Zr6TeSe5 (P-62m)

This crystal was built from TiTe (P63/mmc) by replacing Ti by Zr, then replacing 83.3% of the Te by Se in an ordered pattern.

How was it computed?
The DFT code relaxed the cell in r2SCAN, with the DFT code's soft PAW datasets, plane waves to 500 eV, Gaussian smearing of 0.1 eV. A copy was also relaxed with the hybrid HISS+SOC and PBEsol.

Computing times, on virtual CPUs of a shared AMD EPYC server
Method | k-points | One run
r2SCAN | 6×6×4 | 1.8 min on 1 CPU
PBEsol | 6×6×4 | 50 s on 1 CPU
HISS+SOC | 6×6×4 | 5.2 min on 16 CPUs
One run is the wall time to compute the 12-atom cell from scratch, at fixed geometry with those k-points, plus any analysis of its bands, orbitals and charges, which differs between methods.

HISS+SOC tends to make a metal's bands too wide and its moments too large, so a GGA is often nearer to measurement. HISS is a doubly range-separated hybrid on PBE, with exact exchange only at middle range. The density of states is a broadened average over interpolated bands, and can be 20% or more from the value at the Fermi level itself.

Where are the atoms?
The crystal is hexagonal (P-62m). Its primitive cell in extended XYZ format, in Å:
12
Lattice="0 6.1803 0 -5.3523 3.0901 0 0 0 7.5063" pbc="T T T"
Zr -0.069 6.14 0.037
Zr -1.715 3.05 0.037
Zr -3.568 6.26 0.037
Zr -0.069 6.14 3.716
Zr -1.715 3.05 3.716
Zr -3.568 6.26 3.716
Se -5.322 5.133 1.877
Se -1.814 5.133 1.877
Se -3.568 2.095 1.877
Se 0 4.12 5.63
Se -1.784 1.03 5.63
Te -3.568 4.12 5.63

What does the calculation predict?
Property | Method and value
Formation energy (eV/atom) | r2SCAN gives −1.353, PBEsol gives −1.315
Volume per atom (Å³) | r2SCAN gives 20.69, HISS+SOC gives 20.19, PBEsol gives 19.93
Bulk modulus (GPa) | r2SCAN gives 118, PBEsol gives 125
Density of states within 0.4 eV of E_F (states/eV per atom) | r2SCAN gives 0.39, HISS+SOC gives 0.27, PBEsol gives 0.39

It has no band gap in r2SCAN, and the states at the Fermi level are mainly Zr d. It has none in HISS+SOC either.

What is known of its stability?
At 0 K, PBEsol finds no imaginary vibration at the zone centre. Its r2SCAN energy of mixing from ZrTe and ZrSe in the P63/mmc structure is +23 meV/atom.